Relaxed structures: Ga4Al2N5P

In Ga4Al2N5P, one Al atom in 8 (next to 4 N) was replaced by Zn or Sn. All runs used one cell of 48 atoms, in which the atoms and the lattice relaxed.

Ga4Al2N5P (P3m1), relaxed in LDA:
{"group": "P3m1", "cell": {"a": 3.224, "c": 16.066}, "sites": [["Al", "1c", "2/3", "1/3", 0.4739], ["Al", "1c", "2/3", "1/3", 0.8477], ["Ga", "1b", "1/3", "2/3", 0.0022], ["Ga", "1b", "1/3", "2/3", 0.3188], ["Ga", "1b", "1/3", "2/3", 0.692], ["Ga", "1c", "2/3", "1/3", 0.1606], ["N", "1b", "1/3", "2/3", 0.1984], ["N", "1b", "1/3", "2/3", 0.8812], ["N", "1c", "2/3", "1/3", 0.0399], ["N", "1c", "2/3", "1/3", 0.3574], ["N", "1c", "2/3", "1/3", 0.7304], ["P", "1b", "1/3", "2/3", 0.5475]]}

Ga4Al2N5P (P3m1), relaxed in r2SCAN+rVV10:
{"group": "P3m1", "cell": {"a": 3.252, "c": 16.146}, "sites": [["Al", "1a", 0, 0, 0.1526], ["Al", "1a", 0, 0, 0.5256], ["Ga", "1a", 0, 0, 0.8393], ["Ga", "1c", "2/3", "1/3", 0.3083], ["Ga", "1c", "2/3", "1/3", 0.6808], ["Ga", "1c", "2/3", "1/3", 0.9979], ["N", "1a", 0, 0, 0.2697], ["N", "1a", 0, 0, 0.642], ["N", "1a", 0, 0, 0.9601], ["N", "1c", "2/3", "1/3", 0.1191], ["N", "1c", "2/3", "1/3", 0.8013], ["P", "1c", "2/3", "1/3", 0.4532]]}

Zn substituting for Al (next to 4 N) in Ga4Al2N5P (P3m1), 1 in 8, relaxed in r2SCAN:
{"group": "P3m1", "cell": {"a": 6.501, "c": 16.282}, "sites": [["Al", "1a", 0, 0, 0.5268], ["Al", "3d", 0, 0.5, 0.5276], ["Al", "3d", 0.502, 0.0039, 0.1504], ["Ga", "1a", 0, 0, 0.8415], ["Ga", "1b", "1/3", "2/3", 0.3039], ["Ga", "1b", "1/3", "2/3", 0.6827], ["Ga", "1b", "1/3", "2/3", 0.9986], ["Ga", "3d", 0.0002, 0.5001, 0.8407], ["Ga", "3d", 0.332, 0.166, 0.3045], ["Ga", "3d", 0.333, 0.1665, 0.6826], ["Ga", "3d", 0.3343, 0.1671, 0.9998], ["N", "1a", 0, 0, 0.2774], ["N", "1a", 0, 0, 0.6419], ["N", "1a", 0, 0, 0.9601], ["N", "1b", "1/3", "2/3", 0.1191], ["N", "1b", "1/3", "2/3", 0.8008], ["N", "3d", 0.0002, 0.5001, 0.6425], ["N", "3d", 0.001, 0.5005, 0.959], ["N", "3d", 0.3331, 0.1665, 0.801], ["N", "3d", 0.3504, 0.1752, 0.1175], ["N", "3d", 0.5, 0.0001, 0.2694], ["P", "1b", "1/3", "2/3", 0.4525], ["P", "3d", 0.3347, 0.1674, 0.453], ["Zn", "1a", 0, 0, 0.151]]}

Zn substituting for Al (next to 4 N) in Ga4Al2N5P (P3m1), 1 in 8, relaxed in LDA:
{"group": "P3m1", "cell": {"a": 6.427, "c": 16.177}, "sites": [["Al", "1a", 0, 0, 0.5275], ["Al", "3d", 0.5, 0, 0.5283], ["Al", "3d", 0.5017, 0.0033, 0.15], ["Ga", "1a", 0, 0, 0.8416], ["Ga", "1b", "1/3", "2/3", 0.3035], ["Ga", "1b", "1/3", "2/3", 0.6833], ["Ga", "1b", "1/3", "2/3", 0.9985], ["Ga", "3d", 0.0002, 0.5001, 0.841], ["Ga", "3d", 0.3323, 0.1661, 0.3038], ["Ga", "3d", 0.333, 0.1665, 0.6832], ["Ga", "3d", 0.3338, 0.1669, 0.9997], ["N", "1a", 0, 0, 0.2767], ["N", "1a", 0, 0, 0.6427], ["N", "1a", 0, 0, 0.96], ["N", "1b", "1/3", "2/3", 0.1187], ["N", "1b", "1/3", "2/3", 0.8012], ["N", "3d", 0, 0.5, 0.2692], ["N", "3d", 0.0002, 0.5001, 0.6432], ["N", "3d", 0.0008, 0.5004, 0.9591], ["N", "3d", 0.3331, 0.1666, 0.8014], ["N", "3d", 0.3483, 0.1741, 0.1173], ["P", "1b", "1/3", "2/3", 0.4514], ["P", "3d", 0.3348, 0.1674, 0.4518], ["Zn", "1a", 0, 0, 0.151]]}

Zn substituting for Al (next to 4 N) in Ga4Al2N5P (P3m1), 1 in 8, relaxed in r2SCAN+rVV10:
{"group": "P3m1", "cell": {"a": 6.486, "c": 16.257}, "sites": [["Al", "1a", 0, 0, 0.5269], ["Al", "3d", 0.5, 0.0001, 0.5277], ["Al", "3d", 0.5019, 0.0037, 0.1504], ["Ga", "1a", 0, 0, 0.8416], ["Ga", "1b", "1/3", "2/3", 0.3039], ["Ga", "1b", "1/3", "2/3", 0.6828], ["Ga", "1b", "1/3", "2/3", 0.9986], ["Ga", "3d", 0.0002, 0.5001, 0.8408], ["Ga", "3d", 0.3321, 0.166, 0.3044], ["Ga", "3d", 0.333, 0.1665, 0.6828], ["Ga", "3d", 0.3342, 0.1671, 0.9998], ["N", "1a", 0, 0, 0.2772], ["N", "1a", 0, 0, 0.642], ["N", "1a", 0, 0, 0.9601], ["N", "1b", "1/3", "2/3", 0.1191], ["N", "1b", "1/3", "2/3", 0.8009], ["N", "3d", 0.0002, 0.5001, 0.6425], ["N", "3d", 0.0009, 0.5005, 0.959], ["N", "3d", 0.3331, 0.1665, 0.8011], ["N", "3d", 0.3501, 0.1751, 0.1175], ["N", "3d", 0.5, 0, 0.2694], ["P", "1b", "1/3", "2/3", 0.4523], ["P", "3d", 0.3347, 0.1673, 0.4527], ["Zn", "1a", 0, 0, 0.1509]]}

Sn substituting for Al (next to 4 N) in Ga4Al2N5P (P3m1), 1 in 8, relaxed in r2SCAN:
{"group": "P3m1", "cell": {"a": 6.583, "c": 16.22}, "sites": [["Al", "1a", 0, 0, 0.5253], ["Al", "3d", 0.0024, 0.5012, 0.526], ["Al", "3d", 0.5001, 0.0001, 0.1537], ["Ga", "1a", 0, 0, 0.8376], ["Ga", "1b", "1/3", "2/3", 0.3104], ["Ga", "1b", "1/3", "2/3", 0.6797], ["Ga", "1b", "1/3", "2/3", 0.9962], ["Ga", "3d", 0.001, 0.5005, 0.8365], ["Ga", "3d", 0.3329, 0.1665, 0.6795], ["Ga", "3d", 0.3382, 0.1691, 0.9932], ["Ga", "3d", 0.3401, 0.17, 0.3145], ["N", "1a", 0, 0, 0.2805], ["N", "1a", 0, 0, 0.6419], ["N", "1a", 0, 0, 0.9604], ["N", "1b", "1/3", "2/3", 0.1189], ["N", "1b", "1/3", "2/3", 0.8001], ["N", "3d", 0.0005, 0.5003, 0.6424], ["N", "3d", 0.0017, 0.5009, 0.9577], ["N", "3d", 0.3329, 0.1665, 0.8007], ["N", "3d", 0.3559, 0.1779, 0.1153], ["N", "3d", 0.5003, 0.0006, 0.2705], ["P", "1b", "1/3", "2/3", 0.4545], ["P", "3d", 0.335, 0.1675, 0.4572], ["Sn", "1a", 0, 0, 0.1528]]}

Sn substituting for Al (next to 4 N) in Ga4Al2N5P (P3m1), 1 in 8, relaxed in LDA:
{"group": "P3m1", "cell": {"a": 6.498, "c": 16.168}, "sites": [["Al", "1a", 0, 0, 0.5271], ["Al", "3d", 0.003, 0.5015, 0.5278], ["Al", "3d", 0.5001, 0.0002, 0.1527], ["Ga", "1a", 0, 0, 0.8383], ["Ga", "1b", "1/3", "2/3", 0.3086], ["Ga", "1b", "1/3", "2/3", 0.6809], ["Ga", "1b", "1/3", "2/3", 0.996], ["Ga", "3d", 0.001, 0.5005, 0.8371], ["Ga", "3d", 0.3328, 0.1664, 0.6808], ["Ga", "3d", 0.3381, 0.169, 0.9932], ["Ga", "3d", 0.3405, 0.1703, 0.3133], ["N", "1a", 0, 0, 0.2813], ["N", "1a", 0, 0, 0.6431], ["N", "1a", 0, 0, 0.9601], ["N", "1b", "1/3", "2/3", 0.118], ["N", "1b", "1/3", "2/3", 0.8005], ["N", "3d", 0.0005, 0.5002, 0.6437], ["N", "3d", 0.002, 0.501, 0.9574], ["N", "3d", 0.333, 0.1665, 0.8011], ["N", "3d", 0.3575, 0.1787, 0.1141], ["N", "3d", 0.5003, 0.0005, 0.2696], ["P", "1b", "1/3", "2/3", 0.4528], ["P", "3d", 0.3355, 0.1677, 0.4561], ["Sn", "1a", 0, 0, 0.153]]}

Sn substituting for Al (next to 4 N) in Ga4Al2N5P (P3m1), 1 in 8, relaxed in r2SCAN+rVV10:
{"group": "P3m1", "cell": {"a": 6.567, "c": 16.197}, "sites": [["Al", "1a", 0, 0, 0.5256], ["Al", "3d", 0.0025, 0.5013, 0.5263], ["Al", "3d", 0.5, 0.0001, 0.1535], ["Ga", "1a", 0, 0, 0.8377], ["Ga", "1b", "1/3", "2/3", 0.3102], ["Ga", "1b", "1/3", "2/3", 0.6799], ["Ga", "1b", "1/3", "2/3", 0.9961], ["Ga", "3d", 0.001, 0.5005, 0.8365], ["Ga", "3d", 0.3329, 0.1665, 0.6797], ["Ga", "3d", 0.3381, 0.1691, 0.9931], ["Ga", "3d", 0.3401, 0.1701, 0.3143], ["N", "1a", 0, 0, 0.2805], ["N", "1a", 0, 0, 0.6422], ["N", "1a", 0, 0, 0.9605], ["N", "1b", "1/3", "2/3", 0.1188], ["N", "1b", "1/3", "2/3", 0.8002], ["N", "3d", 0.0005, 0.5003, 0.6427], ["N", "3d", 0.0018, 0.5009, 0.9577], ["N", "3d", 0.3329, 0.1665, 0.8008], ["N", "3d", 0.356, 0.178, 0.1151], ["N", "3d", 0.5003, 0.0006, 0.2703], ["P", "1b", "1/3", "2/3", 0.4542], ["P", "3d", 0.335, 0.1675, 0.457], ["Sn", "1a", 0, 0, 0.1527]]}
